Relaxed structures: LaPdInGa2

In LaPdInGa2, a fraction x of the Pd atoms was replaced by Pt. Every composition used one cell of 10 atoms with 2 of these sites, and the atoms and the lattice relaxed.

LaPdInGa2 (F222), relaxed in r2SCAN (our DFT code):
{"group": "F222", "cell": {"a": 6.142, "b": 6.153, "c": 11.138}, "sites": [["Ga", "8g", 0, 0, 0.3887], ["In", "4d", 0.25, 0.25, 0.75], ["La", "4a", 0, 0, 0], ["Pd", "4c", 0.25, 0.25, 0.25]]}

LaPdInGa2 (F222), relaxed in PBEsol (our DFT code):
{"group": "F222", "cell": {"a": 6.07, "b": 6.077, "c": 11.082}, "sites": [["Ga", "8g", 0, 0, 0.3892], ["In", "4d", 0.25, 0.25, 0.75], ["La", "4a", 0, 0, 0], ["Pd", "4c", 0.25, 0.25, 0.25]]}

LaPdInGa2 (F222), relaxed in r2SCAN+D3(BJ) (our DFT code):
{"group": "F222", "cell": {"a": 6.104, "b": 6.111, "c": 11.09}, "sites": [["Ga", "8g", 0, 0, 0.3892], ["In", "4d", 0.25, 0.25, 0.75], ["La", "4a", 0, 0, 0], ["Pd", "4c", 0.25, 0.25, 0.25]]}

LaPdInGa2 (F222), relaxed in HISS (our DFT code):
{"group": "F222", "cell": {"a": 6.135, "b": 6.137, "c": 11.131}, "sites": [["Ga", "8g", 0, 0, 0.3887], ["In", "4d", 0.25, 0.25, 0.75], ["La", "4a", 0, 0, 0], ["Pd", "4c", 0.25, 0.25, 0.25]]}

LaPdInGa2 (F222), relaxed in HSE06 (our DFT code):
{"group": "F222", "cell": {"a": 6.144, "b": 6.148, "c": 11.182}, "sites": [["Ga", "8g", 0, 0, 0.3888], ["In", "4d", 0.25, 0.25, 0.75], ["La", "4a", 0, 0, 0], ["Pd", "4c", 0.25, 0.25, 0.25]]}

La2PdPtIn2Ga4 (C222), relaxed in PBEsol (our DFT code):
{"group": "C222", "cell": {"a": 6.077, "b": 11.056, "c": 6.07}, "sites": [["Ga", "8l", 0.2492, 0.3611, 0.2507], ["In", "2b", 0, 0.5, 0], ["In", "2d", 0, 0, 0.5], ["La", "4k", 0.25, 0.25, 0.7483], ["Pd", "2a", 0, 0, 0], ["Pt", "2c", 0, 0.5, 0.5]]}

La2PdPtIn2Ga4 (C222), relaxed in r2SCAN+D3(BJ) (our DFT code):
{"group": "C222", "cell": {"a": 6.107, "b": 11.062, "c": 6.1}, "sites": [["Ga", "8l", 0.2488, 0.3612, 0.2511], ["In", "2b", 0, 0.5, 0], ["In", "2d", 0, 0, 0.5], ["La", "4k", 0.25, 0.25, 0.7485], ["Pd", "2a", 0, 0, 0], ["Pt", "2c", 0, 0.5, 0.5]]}

La2PdPtIn2Ga4 (C222), relaxed in MS-PBEl (VASP):
{"group": "C222", "cell": {"a": 6.132, "b": 11.097, "c": 6.13}, "sites": [["Ga", "8l", 0.2457, 0.3625, 0.2535], ["In", "2b", 0, 0.5, 0], ["In", "2d", 0, 0, 0.5], ["La", "4k", 0.25, 0.25, 0.7495], ["Pd", "2a", 0, 0, 0], ["Pt", "2c", 0, 0.5, 0.5]]}

La2PdPtIn2Ga4 (C222), relaxed in HISS (our DFT code):
{"group": "C222", "cell": {"a": 6.129, "b": 11.092, "c": 6.131}, "sites": [["Ga", "8l", 0.2471, 0.3618, 0.253], ["In", "2b", 0, 0.5, 0], ["In", "2d", 0, 0, 0.5], ["La", "4k", 0.25, 0.25, 0.749], ["Pd", "2a", 0, 0, 0], ["Pt", "2c", 0, 0.5, 0.5]]}

La2PdPtIn2Ga4 (C222), relaxed in HSE06 (our DFT code):
{"group": "C222", "cell": {"a": 6.143, "b": 11.142, "c": 6.141}, "sites": [["Ga", "8l", 0.2478, 0.3617, 0.2523], ["In", "2b", 0, 0.5, 0], ["In", "2d", 0, 0, 0.5], ["La", "4k", 0.25, 0.25, 0.7486], ["Pd", "2a", 0, 0, 0], ["Pt", "2c", 0, 0.5, 0.5]]}

LaPtInGa2 (F222), relaxed in r2SCAN (our DFT code):
{"group": "F222", "cell": {"a": 6.134, "b": 6.142, "c": 11.082}, "sites": [["Ga", "8g", 0, 0, 0.388], ["In", "4d", 0.25, 0.25, 0.75], ["La", "4a", 0, 0, 0], ["Pt", "4c", 0.25, 0.25, 0.25]]}

LaPtInGa2 (F222), relaxed in PBEsol (our DFT code):
{"group": "F222", "cell": {"a": 6.063, "b": 6.073, "c": 11.043}, "sites": [["Ga", "8g", 0, 0, 0.3888], ["In", "4d", 0.25, 0.25, 0.75], ["La", "4a", 0, 0, 0], ["Pt", "4c", 0.25, 0.25, 0.25]]}

LaPtInGa2 (F222), relaxed in r2SCAN+D3(BJ) (our DFT code):
{"group": "F222", "cell": {"a": 6.089, "b": 6.098, "c": 11.052}, "sites": [["Ga", "8g", 0, 0, 0.3887], ["In", "4d", 0.25, 0.25, 0.75], ["La", "4a", 0, 0, 0], ["Pt", "4c", 0.25, 0.25, 0.25]]}

LaPtInGa2 (F222), relaxed in HISS (our DFT code):
{"group": "F222", "cell": {"a": 6.109, "b": 6.117, "c": 11.077}, "sites": [["Ga", "8g", 0, 0, 0.388], ["In", "4d", 0.25, 0.25, 0.75], ["La", "4a", 0, 0, 0], ["Pt", "4c", 0.25, 0.25, 0.25]]}

LaPtInGa2 (F222), relaxed in HSE06 (our DFT code):
{"group": "F222", "cell": {"a": 6.126, "b": 6.135, "c": 11.121}, "sites": [["Ga", "8g", 0, 0, 0.3881], ["In", "4d", 0.25, 0.25, 0.75], ["La", "4a", 0, 0, 0], ["Pt", "4c", 0.25, 0.25, 0.25]]}
